Relaxed structures: BaCaZn

In BaCaZn, one Zn atom in 8 was replaced by Cu or Ag. All runs used one cell of 24 atoms, in which the atoms and the lattice relaxed.

BaCaZn (P4/nmm), relaxed in r2SCAN (our DFT code):
{"group": "P4/nmm", "origin": 2, "cell": {"a": 3.901, "c": 14.264}, "sites": [["Ba", "2c", 0.25, 0.25, 0.1386], ["Ca", "2c", 0.25, 0.25, 0.3994], ["Zn", "2c", 0.25, 0.25, 0.7127]]}

BaCaZn (P4/nmm), relaxed in PBEsol (our DFT code):
{"group": "P4/nmm", "origin": 2, "cell": {"a": 3.837, "c": 13.799}, "sites": [["Ba", "2c", 0.25, 0.25, 0.1334], ["Ca", "2c", 0.25, 0.25, 0.398], ["Zn", "2c", 0.25, 0.25, 0.7178]]}

BaCaZn (P4/nmm), relaxed in vdW-DF2 (VASP):
{"group": "P4/nmm", "origin": 2, "cell": {"a": 4.031, "c": 14.05}, "sites": [["Ba", "2c", 0.25, 0.25, 0.1327], ["Ca", "2c", 0.25, 0.25, 0.4032], ["Zn", "2c", 0.25, 0.25, 0.7111]]}

BaCaZn (P4/nmm), relaxed in r2SCAN+D4 (our DFT code):
{"group": "P4/nmm", "origin": 2, "cell": {"a": 3.891, "c": 14.191}, "sites": [["Ba", "2c", 0.25, 0.25, 0.1383], ["Ca", "2c", 0.25, 0.25, 0.3997], ["Zn", "2c", 0.25, 0.25, 0.7122]]}

BaCaZn (P4/nmm), relaxed in HSE06 (our DFT code):
{"group": "P4/nmm", "origin": 2, "cell": {"a": 3.961, "c": 14.342}, "sites": [["Ba", "2c", 0.25, 0.25, 0.1361], ["Ca", "2c", 0.25, 0.25, 0.4007], ["Zn", "2c", 0.25, 0.25, 0.7158]]}

Cu substituting for Zn in BaCaZn (P4/nmm), 1 in 8, relaxed in r2SCAN (our DFT code):
{"group": "I4mm", "cell": {"a": 7.782, "c": 28.438}, "sites": [["Ba", "2a", 0, 0, 0.068], ["Ba", "2a", 0, 0, 0.5693], ["Ba", "4b", 0, 0.5, 0.0692], ["Ba", "8c", 0.2479, 0.2479, 0.4298], ["Ca", "2a", 0, 0, 0.1988], ["Ca", "2a", 0, 0, 0.701], ["Ca", "4b", 0, 0.5, 0.2005], ["Ca", "8c", 0.2459, 0.2459, 0.3011], ["Cu", "2a", 0, 0, 0.3563], ["Zn", "2a", 0, 0, 0.856], ["Zn", "4b", 0, 0.5, 0.356], ["Zn", "8c", 0.2494, 0.2494, 0.6439]]}

Cu substituting for Zn in BaCaZn (P4/nmm), 1 in 8, relaxed in PBEsol (our DFT code):
{"group": "I4mm", "cell": {"a": 7.644, "c": 27.568}, "sites": [["Ba", "2a", 0, 0, 0.0656], ["Ba", "2a", 0, 0, 0.5668], ["Ba", "4b", 0, 0.5, 0.0665], ["Ba", "8c", 0.2478, 0.2478, 0.4324], ["Ca", "2a", 0, 0, 0.1983], ["Ca", "2a", 0, 0, 0.7002], ["Ca", "4b", 0, 0.5, 0.1995], ["Ca", "8c", 0.2459, 0.2459, 0.3018], ["Cu", "2a", 0, 0, 0.3588], ["Zn", "2a", 0, 0, 0.8588], ["Zn", "4b", 0, 0.5, 0.3587], ["Zn", "8c", 0.2496, 0.2496, 0.6413]]}

Cu substituting for Zn in BaCaZn (P4/nmm), 1 in 8, relaxed in vdW-DF2 (VASP):
{"group": "I4mm", "cell": {"a": 8.037, "c": 28.055}, "sites": [["Ba", "2a", 0, 0, 0.0655], ["Ba", "2a", 0, 0, 0.5668], ["Ba", "4b", 0, 0.5, 0.066], ["Ba", "8c", 0.2483, 0.2483, 0.4329], ["Ca", "2a", 0, 0, 0.2012], ["Ca", "2a", 0, 0, 0.7032], ["Ca", "4b", 0, 0.5, 0.2022], ["Ca", "8c", 0.2456, 0.2456, 0.2991], ["Cu", "2a", 0, 0, 0.3531], ["Zn", "2a", 0, 0, 0.8554], ["Zn", "4b", 0, 0.5, 0.3554], ["Zn", "8c", 0.2497, 0.2497, 0.6449]]}

Cu substituting for Zn in BaCaZn (P4/nmm), 1 in 8, relaxed in r2SCAN+D4 (our DFT code):
{"group": "I4mm", "cell": {"a": 7.758, "c": 28.304}, "sites": [["Ba", "2a", 0, 0, 0.0678], ["Ba", "2a", 0, 0, 0.5691], ["Ba", "4b", 0, 0.5, 0.0691], ["Ba", "8c", 0.2479, 0.2479, 0.43], ["Ca", "2a", 0, 0, 0.1988], ["Ca", "2a", 0, 0, 0.7012], ["Ca", "4b", 0, 0.5, 0.2006], ["Ca", "8c", 0.246, 0.246, 0.301], ["Cu", "2a", 0, 0, 0.3561], ["Zn", "2a", 0, 0, 0.8558], ["Zn", "4b", 0, 0.5, 0.3558], ["Zn", "8c", 0.2493, 0.2493, 0.6441]]}

Cu substituting for Zn in BaCaZn (P4/nmm), 1 in 8, relaxed in HSE06 (our DFT code):
{"group": "I4mm", "cell": {"a": 7.909, "c": 28.574}, "sites": [["Ba", "2a", 0, 0, 0.0671], ["Ba", "2a", 0, 0, 0.5682], ["Ba", "4b", 0, 0.5, 0.0681], ["Ba", "8c", 0.2485, 0.2485, 0.431], ["Ca", "2a", 0, 0, 0.1997], ["Ca", "2a", 0, 0, 0.7017], ["Ca", "4b", 0, 0.5, 0.2012], ["Ca", "8c", 0.2467, 0.2467, 0.3003], ["Cu", "2a", 0, 0, 0.3568], ["Zn", "2a", 0, 0, 0.8574], ["Zn", "4b", 0, 0.5, 0.3574], ["Zn", "8c", 0.2498, 0.2498, 0.6426]]}

Ag substituting for Zn in BaCaZn (P4/nmm), 1 in 8, relaxed in r2SCAN (our DFT code):
{"group": "I4mm", "cell": {"a": 7.819, "c": 28.454}, "sites": [["Ag", "2a", 0, 0, 0.3544], ["Ba", "2a", 0, 0, 0.069], ["Ba", "2a", 0, 0, 0.5693], ["Ba", "4b", 0, 0.5, 0.0694], ["Ba", "8c", 0.2495, 0.2495, 0.9306], ["Ca", "2a", 0, 0, 0.1997], ["Ca", "2a", 0, 0, 0.6999], ["Ca", "4b", 0, 0.5, 0.2002], ["Ca", "8c", 0.2493, 0.2493, 0.8002], ["Zn", "2a", 0, 0, 0.8568], ["Zn", "4b", 0, 0.5, 0.3561], ["Zn", "8c", 0.2499, 0.2499, 0.1441]]}

Ag substituting for Zn in BaCaZn (P4/nmm), 1 in 8, relaxed in PBEsol (our DFT code):
{"group": "I4mm", "cell": {"a": 7.681, "c": 27.587}, "sites": [["Ag", "2a", 0, 0, 0.3566], ["Ba", "2a", 0, 0, 0.0667], ["Ba", "2a", 0, 0, 0.5669], ["Ba", "4b", 0, 0.5, 0.0668], ["Ba", "8c", 0.2495, 0.2495, 0.9332], ["Ca", "2a", 0, 0, 0.1993], ["Ca", "2a", 0, 0, 0.699], ["Ca", "4b", 0, 0.5, 0.1992], ["Ca", "8c", 0.2492, 0.2492, 0.8008], ["Zn", "2a", 0, 0, 0.8595], ["Zn", "4b", 0, 0.5, 0.3588], ["Zn", "8c", 0.2496, 0.2496, 0.1416]]}

Ag substituting for Zn in BaCaZn (P4/nmm), 1 in 8, relaxed in vdW-DF2 (VASP):
{"group": "I4mm", "cell": {"a": 8.074, "c": 28.067}, "sites": [["Ag", "2a", 0, 0, 0.3506], ["Ba", "2a", 0, 0, 0.0667], ["Ba", "2a", 0, 0, 0.5666], ["Ba", "4b", 0, 0.5, 0.0662], ["Ba", "8c", 0.2499, 0.2499, 0.9336], ["Ca", "2a", 0, 0, 0.2027], ["Ca", "2a", 0, 0, 0.7015], ["Ca", "4b", 0, 0.5, 0.2018], ["Ca", "8c", 0.2478, 0.2478, 0.7982], ["Zn", "2a", 0, 0, 0.857], ["Zn", "4b", 0, 0.5, 0.3555], ["Zn", "8c", 0.2495, 0.2495, 0.1452]]}

Ag substituting for Zn in BaCaZn (P4/nmm), 1 in 8, relaxed in r2SCAN+D4 (our DFT code):
{"group": "I4mm", "cell": {"a": 7.795, "c": 28.317}, "sites": [["Ag", "2a", 0, 0, 0.3541], ["Ba", "2a", 0, 0, 0.0688], ["Ba", "2a", 0, 0, 0.5692], ["Ba", "4b", 0, 0.5, 0.0693], ["Ba", "8c", 0.2494, 0.2494, 0.9307], ["Ca", "2a", 0, 0, 0.1998], ["Ca", "2a", 0, 0, 0.7], ["Ca", "4b", 0, 0.5, 0.2002], ["Ca", "8c", 0.2491, 0.2491, 0.8], ["Zn", "2a", 0, 0, 0.8566], ["Zn", "4b", 0, 0.5, 0.3559], ["Zn", "8c", 0.2499, 0.2499, 0.1444]]}

Ag substituting for Zn in BaCaZn (P4/nmm), 1 in 8, relaxed in HSE06 (our DFT code):
{"group": "I4mm", "cell": {"a": 7.94, "c": 28.598}, "sites": [["Ag", "2a", 0, 0, 0.3551], ["Ba", "2a", 0, 0, 0.0679], ["Ba", "2a", 0, 0, 0.5682], ["Ba", "4b", 0, 0.5, 0.0682], ["Ba", "8c", 0.2494, 0.2494, 0.9316], ["Ca", "2a", 0, 0, 0.2006], ["Ca", "2a", 0, 0, 0.7008], ["Ca", "4b", 0, 0.5, 0.2009], ["Ca", "8c", 0.2494, 0.2494, 0.7996], ["Zn", "2a", 0, 0, 0.858], ["Zn", "4b", 0, 0.5, 0.3576], ["Zn", "8c", 0.2497, 0.2497, 0.1428]]}
